Relaxed structures: B2NP

In B2NP, one P atom in 7 was replaced by C, Si or Ge. All runs used one cell of 28 atoms, in which the atoms and the lattice relaxed.

C substituting for P in B2NP (R3m), 1 in 7, relaxed in r2SCAN (VASP):
{"group": "R3", "cell": {"a": 7.538, "c": 14.27}, "sites": [["B", "3a", 0, 0, 0.351], ["B", "3a", 0, 0, 0.8433], ["B", "9b", 0.0439, 0.8104, 0.0351], ["B", "9b", 0.0508, 0.8125, 0.5075], ["B", "9b", 0.1437, 0.4286, 0.3685], ["B", "9b", 0.165, 0.457, 0.8504], ["C", "3a", 0, 0, 0.2329], ["N", "3a", 0, 0, 0.735], ["N", "9b", 0.049, 0.8088, 0.3983], ["N", "9b", 0.1475, 0.4354, 0.738], ["P", "9b", 0.0509, 0.8089, 0.8992], ["P", "9b", 0.1419, 0.425, 0.2322]]}

C substituting for P in B2NP (R3m), 1 in 7, relaxed in LDA (VASP):
{"group": "R3", "cell": {"a": 7.454, "c": 14.19}, "sites": [["B", "3a", 0, 0, 0.0772], ["B", "3a", 0, 0, 0.586], ["B", "9b", 0.0411, 0.2089, 0.2455], ["B", "9b", 0.0474, 0.238, 0.7259], ["B", "9b", 0.1434, 0.7111, 0.0596], ["B", "9b", 0.1458, 0.7172, 0.5886], ["C", "3a", 0, 0, 0.1955], ["N", "3a", 0, 0, 0.6937], ["N", "9b", 0.0455, 0.2317, 0.3573], ["N", "9b", 0.1424, 0.7152, 0.6973], ["P", "9b", 0.0498, 0.2416, 0.8625], ["P", "9b", 0.1423, 0.7178, 0.1957]]}

Si substituting for P in B2NP (R3m), 1 in 7, relaxed in r2SCAN (VASP):
{"group": "R3", "cell": {"a": 7.65, "c": 14.588}, "sites": [["B", "3a", 0, 0, 0.059], ["B", "3a", 0, 0, 0.5843], ["B", "9b", 0.048, 0.2409, 0.2543], ["B", "9b", 0.0488, 0.2394, 0.7277], ["B", "9b", 0.1424, 0.7154, 0.061], ["B", "9b", 0.1424, 0.7146, 0.5839], ["N", "3a", 0, 0, 0.6932], ["N", "9b", 0.0473, 0.2398, 0.3617], ["N", "9b", 0.1413, 0.7149, 0.6915], ["P", "9b", 0.0491, 0.2404, 0.8633], ["P", "9b", 0.1433, 0.717, 0.1964], ["Si", "3a", 0, 0, 0.1938]]}

Si substituting for P in B2NP (R3m), 1 in 7, relaxed in LDA (VASP):
{"group": "R3", "cell": {"a": 7.559, "c": 14.519}, "sites": [["B", "3a", 0, 0, 0.3708], ["B", "3a", 0, 0, 0.8434], ["B", "9b", 0.0483, 0.8094, 0.5105], ["B", "9b", 0.0485, 0.8092, 0.0348], ["B", "9b", 0.1407, 0.4259, 0.8398], ["B", "9b", 0.1427, 0.4273, 0.3681], ["N", "3a", 0, 0, 0.7351], ["N", "9b", 0.0483, 0.8082, 0.4036], ["N", "9b", 0.1412, 0.4272, 0.7332], ["P", "9b", 0.0506, 0.8099, 0.8992], ["P", "9b", 0.142, 0.4259, 0.2324], ["Si", "3a", 0, 0, 0.2356]]}

Ge substituting for P in B2NP (R3m), 1 in 7, relaxed in r2SCAN (VASP):
{"group": "R3", "cell": {"a": 7.672, "c": 14.611}, "sites": [["B", "3a", 0, 0, 0.1557], ["B", "3a", 0, 0, 0.6284], ["B", "9b", 0.0485, 0.2394, 0.2994], ["B", "9b", 0.0489, 0.245, 0.8265], ["B", "9b", 0.1416, 0.7136, 0.1551], ["B", "9b", 0.1424, 0.7164, 0.6326], ["Ge", "3a", 0, 0, 0.7639], ["N", "3a", 0, 0, 0.2648], ["N", "9b", 0.0474, 0.2405, 0.9333], ["N", "9b", 0.1413, 0.7144, 0.2625], ["P", "9b", 0.048, 0.2395, 0.4349], ["P", "9b", 0.1435, 0.7165, 0.7681]]}

Ge substituting for P in B2NP (R3m), 1 in 7, relaxed in LDA (VASP):
{"group": "R3", "cell": {"a": 7.581, "c": 14.534}, "sites": [["B", "3a", 0, 0, 0.0561], ["B", "3a", 0, 0, 0.5853], ["B", "9b", 0.0486, 0.2393, 0.7274], ["B", "9b", 0.049, 0.2445, 0.2559], ["B", "9b", 0.1418, 0.7137, 0.5845], ["B", "9b", 0.1425, 0.7157, 0.0606], ["Ge", "3a", 0, 0, 0.1917], ["N", "3a", 0, 0, 0.6936], ["N", "9b", 0.0475, 0.24, 0.3621], ["N", "9b", 0.1415, 0.7147, 0.6913], ["P", "9b", 0.0482, 0.2398, 0.8631], ["P", "9b", 0.1435, 0.7165, 0.1962]]}
